Relaxed structures: Bi3SbTe6

The Sb and Bi atoms of Bi3SbTe6 were arranged in different patterns on the sites that they share. All patterns used one cell of 20 atoms with 8 of these sites, and the atoms and the lattice relaxed.

Bi3SbTe6 (Pm), relaxed in PBE+D3(BJ):
{"group": "Pm", "cell": {"a": 7.548, "b": 4.356, "c": 10.369, "beta": 104.05}, "sites": [["Bi", "1a", 0.3984, 0, 0.1984], ["Bi", "1a", 0.5994, 0, 0.7966], ["Bi", "1b", 0.1014, 0.5, 0.8048], ["Sb", "1b", 0.9024, 0.5, 0.2019], ["Te", "1a", 0.2076, 0, 0.6289], ["Te", "1a", 0.7964, 0, 0.3684], ["Te", "1a", 0.997, 0, 0.0048], ["Te", "1b", 0.2831, 0.5, 0.3713], ["Te", "1b", 0.5045, 0.5, 0.0012], ["Te", "1b", 0.7098, 0.5, 0.6237]]}
